Relaxed structures: Hf8CN5

In Hf8CN5, one N atom in 10 (site 4 of 5) was replaced by O or P. All runs used one cell of 28 atoms, in which the atoms and the lattice relaxed.

Hf8CN5 (P1), relaxed in r2SCAN:
28
Lattice="-5.0975 2.2697 -0.0027 5.0943 6.8019 0.0019 -1.076 -2.2667 -8.1145" pbc="T T T"
Hf -4.026 0.002 -7.069
N -4.123 2.27 -7.078
Hf 1.07 2.268 -7.067
N 0.973 4.536 -7.076
N -2.079 0.001 -6.083
Hf -2.07 2.269 -6.065
N -2.081 4.537 -6.083
Hf 3.026 4.535 -6.062
Hf -0.118 0.001 -5.115
N -0.035 2.269 -5.073
Hf -0.12 4.537 -5.116
N -0.036 6.805 -5.073
Hf -3.09 0.002 -4.062
Hf 2.006 2.268 -4.06
N -1.041 0 -3.066
N -1.043 4.536 -3.067
Hf -0.969 2.268 -2.988
Hf -0.97 6.804 -2.989
Hf -4.1 2.27 -2.047
N 1.001 2.268 -2.035
Hf 0.996 4.536 -2.045
N 0.999 6.803 -2.035
Hf -2.138 4.537 -1.061
Hf 2.958 6.803 -1.058
C -2.054 2.269 -1.014
C 3.042 4.535 -1.012
Hf -0.003 2.268 -0.001
Hf -0.005 6.804 -0.001

Hf8CN5 (P1), relaxed in PBEsol:
28
Lattice="-5.068 2.2547 -0.0001 5.0652 6.7579 0.0008 -1.0663 -2.2534 -8.0733" pbc="T T T"
Hf -1.066 0 -8.072
Hf -1.067 4.506 -8.072
Hf -3.995 0.001 -7.025
N -4.095 2.254 -7.044
Hf 1.072 2.252 -7.024
N 0.971 4.505 -7.043
N -2.065 0 -6.052
N -2.066 4.506 -6.052
Hf -2.056 2.253 -6.038
Hf 3.011 4.505 -6.037
Hf -0.124 0 -5.093
Hf -0.125 4.506 -5.093
N -0.032 2.253 -5.046
N -0.033 6.759 -5.046
Hf -3.071 0.001 -4.04
Hf 1.996 2.252 -4.039
N -1.036 0 -3.047
Hf -0.953 2.253 -2.973
N -1.038 4.506 -3.047
Hf -0.954 6.759 -2.972
Hf -4.077 2.254 -2.032
N 0.997 2.253 -2.023
Hf 0.989 4.506 -2.032
N 0.996 6.759 -2.022
Hf -2.13 4.507 -1.056
Hf 2.936 6.758 -1.055
C -2.041 2.254 -1.008
C 3.025 4.506 -1.008

Hf8CN5 (P1), relaxed in r2SCAN+rVV10:
28
Lattice="-5.0841 2.264 -0.0022 5.0815 6.786 0.0011 -1.0724 -2.2612 -8.0944" pbc="T T T"
Hf -4.018 0.002 -7.052
N -4.111 2.264 -7.061
Hf 1.064 2.263 -7.05
N 0.971 4.525 -7.059
N -2.073 0.001 -6.067
Hf -2.064 2.264 -6.05
N -2.074 4.526 -6.068
Hf 3.019 4.525 -6.049
Hf -0.115 0.001 -5.101
N -0.033 2.263 -5.06
Hf -0.116 4.526 -5.102
N -0.035 6.788 -5.061
Hf -3.082 0.002 -4.051
Hf 2.001 2.263 -4.05
N -1.039 0 -3.058
N -1.04 4.525 -3.059
Hf -0.968 2.263 -2.984
Hf -0.969 6.788 -2.984
Hf -4.089 2.264 -2.042
N 0.999 2.262 -2.03
Hf 0.993 4.525 -2.04
N 0.998 6.787 -2.031
Hf -2.13 4.526 -1.056
Hf 2.953 6.787 -1.055
C -2.048 2.263 -1.012
C 3.035 4.524 -1.01
Hf -0.002 2.262 0
Hf -0.003 6.787 -0.001

O substituting for N (site 4 of 5) in Hf8CN5 (P1), 1 in 10, relaxed in r2SCAN:
28
Lattice="-5.0962 2.2688 -0.0015 5.0962 6.8064 -0.0015 -1.0738 -2.2661 -8.1159" pbc="T T T"
Hf -1.077 -0.016 -8.11
Hf -1.068 4.56 -8.117
Hf -4.004 0.004 -7.114
N -4.127 2.256 -7.078
Hf 1.076 2.271 -7.079
N 0.972 4.556 -7.066
N -2.087 -0.007 -6.076
Hf -2.084 2.271 -6.052
N -2.072 4.55 -6.091
Hf 2.988 4.541 -6.066
Hf -0.114 0.071 -5.123
N -0.036 2.274 -5.077
Hf -0.118 4.472 -5.113
O -0.037 6.802 -5.078
Hf 2.022 2.29 -4.057
Hf 2.04 6.787 -4.052
N -1.035 -0.016 -3.08
N -1.034 4.554 -3.069
Hf -0.97 2.272 -2.983
Hf -0.986 6.805 -2.949
Hf -4.088 2.268 -2.087
N 1.005 6.804 -2.052
N 1.004 2.27 -2.03
Hf 0.991 4.538 -2.038
Hf -2.136 4.538 -1.055
Hf 2.965 6.807 -1.063
C -2.048 2.27 -1.016
C 3.048 4.538 -1.01

O substituting for N (site 4 of 5) in Hf8CN5 (P1), 1 in 10, relaxed in PBEsol:
28
Lattice="-5.066 2.2541 0.0011 5.0655 6.7613 -0.0018 -1.0641 -2.2532 -8.0757" pbc="T T T"
Hf -1.063 -0.014 -8.069
Hf -1.057 4.525 -8.071
Hf -3.972 0.003 -7.067
N -4.098 2.243 -7.045
Hf 1.076 2.253 -7.036
N 0.973 4.52 -7.036
N -2.069 -0.004 -6.051
N -2.062 4.514 -6.059
Hf -2.068 2.253 -6.03
Hf 2.975 4.51 -6.039
Hf -0.122 0.063 -5.1
N -0.033 2.256 -5.05
Hf -0.126 4.447 -5.092
O -0.034 6.759 -5.048
Hf 2.011 2.269 -4.037
Hf 2.026 6.746 -4.032
N -1.034 -0.013 -3.06
N -1.031 4.519 -3.05
Hf -0.953 2.256 -2.968
Hf -0.968 6.759 -2.934
Hf -4.07 2.252 -2.064
N 1 2.255 -2.019
Hf 0.987 4.509 -2.033
N 1.001 6.76 -2.031
Hf -2.127 4.508 -1.052
Hf 2.942 6.762 -1.059
C -2.036 2.254 -1.009
C 3.03 4.508 -1.006

O substituting for N (site 4 of 5) in Hf8CN5 (P1), 1 in 10, relaxed in r2SCAN+rVV10:
28
Lattice="-5.0815 2.2644 -0.0018 5.0814 6.7931 -0.0009 -1.0713 -2.2619 -8.0924" pbc="T T T"
Hf -1.073 -0.018 -8.086
Hf -1.065 4.552 -8.093
Hf -3.998 0.004 -7.093
N -4.115 2.252 -7.058
Hf 1.068 2.266 -7.058
N 0.97 4.547 -7.047
N -2.081 -0.007 -6.058
N -2.067 4.54 -6.072
Hf -2.08 2.266 -6.032
Hf 2.981 4.532 -6.049
Hf -0.111 0.068 -5.106
N -0.036 2.27 -5.062
Hf -0.116 4.466 -5.097
O -0.037 6.788 -5.062
Hf 2.016 2.287 -4.045
Hf 2.032 6.772 -4.041
N -1.033 -0.017 -3.071
N -1.032 4.545 -3.059
Hf -0.97 2.267 -2.977
Hf -0.985 6.792 -2.944
Hf -4.074 2.264 -2.087
N 1.002 2.266 -2.024
Hf 0.987 4.529 -2.03
N 1.002 6.791 -2.045
Hf -2.127 4.529 -1.05
Hf 2.959 6.794 -1.058
C -2.043 2.265 -1.013
C 3.038 4.529 -1.007

O substituting for N (site 4 of 5) in Hf8CN5 (P1), 1 in 10, relaxed in HSE06:
28
Lattice="-5.0916 2.2901 -0.0257 5.0916 6.8704 0.0237 -1.1118 -2.2883 -8.0555" pbc="T T T"
Hf -1.115 -0.013 -8.049
Hf -4.038 0.004 -7.062
N -4.156 2.277 -7.041
Hf 1.04 2.291 -7.012
N 0.938 4.6 -7.003
N -2.121 -0.006 -6.037
Hf -2.132 2.288 -5.985
N -2.105 4.587 -6.047
Hf 2.941 4.584 -5.983
Hf -0.153 0.078 -5.084
Hf -0.154 4.505 -5.076
N -0.071 2.297 -5.038
O -0.082 6.861 -5.042
Hf -3.067 -0.012 -4.03
Hf -3.09 4.592 -4.041
N -1.039 -0.018 -3.053
Hf -0.97 2.292 -2.962
N -1.037 4.597 -3.046
Hf -0.981 6.87 -2.935
Hf -4.071 2.288 -2.12
N 1.002 2.292 -2.012
Hf 0.996 4.584 -2.029
N 1.002 6.87 -2.031
Hf -2.139 4.58 -1.061
C -2.054 2.292 -1.015
C 3.04 4.58 -0.993
Hf 2.955 6.871 -1.042
Hf 0.004 6.887 -0.001

P substituting for N (site 4 of 5) in Hf8CN5 (P1), 1 in 10, relaxed in r2SCAN:
28
Lattice="-5.1514 2.2964 0.0049 5.1537 6.8942 -0.0136 -1.0736 -2.2901 -8.2227" pbc="T T T"
Hf -1.084 4.607 -8.201
Hf -3.98 0.026 -7.278
N -4.152 2.311 -7.186
Hf 1.083 2.295 -7.179
N 0.955 4.596 -7.217
N -2.085 0.027 -6.187
N -2.136 4.584 -6.171
Hf 2.931 4.607 -6.211
Hf -2.128 2.3 -6.144
Hf -0.137 0.144 -5.215
Hf -0.18 4.464 -5.204
N -0.05 2.306 -5.149
P -0.019 6.898 -5.145
Hf 2.027 2.326 -4.122
Hf -2.982 -0.026 -4.041
N -0.992 0.005 -3.065
N -1.054 4.591 -3.102
Hf -0.946 2.304 -3.012
Hf -0.972 6.883 -2.884
Hf -4.098 2.298 -2.096
N 1.034 2.302 -2.078
Hf 1.026 4.598 -2.067
N 1.039 6.892 -2.029
C -2.028 2.304 -1.071
Hf -2.156 4.596 -1.089
Hf 2.997 6.894 -1.076
C 3.066 4.59 -0.989
Hf 0.024 2.289 -0.027

P substituting for N (site 4 of 5) in Hf8CN5 (P1), 1 in 10, relaxed in PBEsol:
28
Lattice="-5.1228 2.2807 0.004 5.1263 6.8501 -0.0118 -1.0699 -2.2761 -8.1761" pbc="T T T"
Hf -1.077 4.581 -8.153
Hf -3.956 0.025 -7.231
N -4.129 2.294 -7.151
N 0.949 4.568 -7.175
Hf 1.078 2.279 -7.128
N -2.076 0.026 -6.155
Hf 2.913 4.577 -6.173
Hf -2.114 2.285 -6.12
N -2.126 4.554 -6.139
Hf -0.143 0.14 -5.189
Hf -0.188 4.435 -5.177
N -0.044 2.289 -5.118
P -0.02 6.851 -5.115
Hf 2.019 2.305 -4.095
Hf -2.967 -0.022 -4.021
N -1.048 4.561 -3.079
N -0.991 0.006 -3.048
Hf -0.928 2.289 -2.997
Hf -0.96 6.839 -2.867
Hf -4.081 2.28 -2.079
N 1.029 2.286 -2.06
Hf 1.016 4.57 -2.055
N 1.034 6.847 -2.015
C -2.019 2.286 -1.065
Hf -2.151 4.566 -1.085
Hf 2.975 6.849 -1.071
C 3.048 4.563 -0.984
Hf 0.026 2.273 -0.025

P substituting for N (site 4 of 5) in Hf8CN5 (P1), 1 in 10, relaxed in r2SCAN+rVV10:
28
Lattice="-5.1379 2.2915 0.0042 5.1398 6.8789 -0.0132 -1.0718 -2.2848 -8.1998" pbc="T T T"
Hf -1.082 4.599 -8.179
Hf -3.974 0.025 -7.259
N -4.142 2.306 -7.166
Hf 1.074 2.291 -7.157
N 0.95 4.587 -7.198
N -2.081 0.026 -6.17
N -2.132 4.575 -6.154
Hf 2.923 4.597 -6.195
Hf -2.125 2.295 -6.123
Hf -0.134 0.143 -5.198
Hf -0.178 4.456 -5.188
N -0.051 2.302 -5.134
P -0.02 6.883 -5.131
Hf 2.021 2.324 -4.11
Hf -2.974 -0.03 -4.03
N -0.989 0.004 -3.057
N -1.052 4.583 -3.093
Hf -0.945 2.299 -3.008
Hf -0.972 6.867 -2.878
Hf -4.086 2.293 -2.095
N 1.031 2.297 -2.072
Hf 1.02 4.588 -2.059
N 1.036 6.876 -2.024
C -2.022 2.298 -1.07
Hf -2.148 4.586 -1.084
Hf 2.992 6.878 -1.072
C 3.057 4.58 -0.985
Hf 0.024 2.284 -0.026

P substituting for N (site 4 of 5) in Hf8CN5 (P1), 1 in 10, relaxed in HSE06:
28
Lattice="-5.1447 2.3158 -0.0161 5.1453 6.949 0.0042 -1.104 -2.3055 -8.1691" pbc="T T T"
Hf -1.118 4.649 -8.143
Hf -4 0.029 -7.245
N -4.173 2.332 -7.151
N 0.928 4.637 -7.164
Hf 1.051 2.317 -7.114
N -2.107 0.03 -6.155
Hf 2.907 4.65 -6.16
Hf -2.17 2.32 -6.067
N -2.162 4.624 -6.134
Hf -0.164 0.144 -5.184
Hf -0.21 4.51 -5.173
N -0.083 2.332 -5.116
P -0.043 6.956 -5.114
Hf 2.005 2.35 -4.088
Hf -2.99 -0.033 -4.025
N -1.058 4.637 -3.084
N -0.996 -0.003 -3.048
Hf -0.951 2.323 -3.004
Hf -0.973 6.936 -2.862
Hf -4.076 2.314 -2.141
N 1.025 2.321 -2.068
Hf 1.013 4.635 -2.039
N 1.03 6.946 -2.011
C -2.029 2.323 -1.078
Hf -2.164 4.634 -1.096
Hf 2.982 6.948 -1.063
C 3.052 4.627 -0.968
Hf 0.026 2.309 -0.035
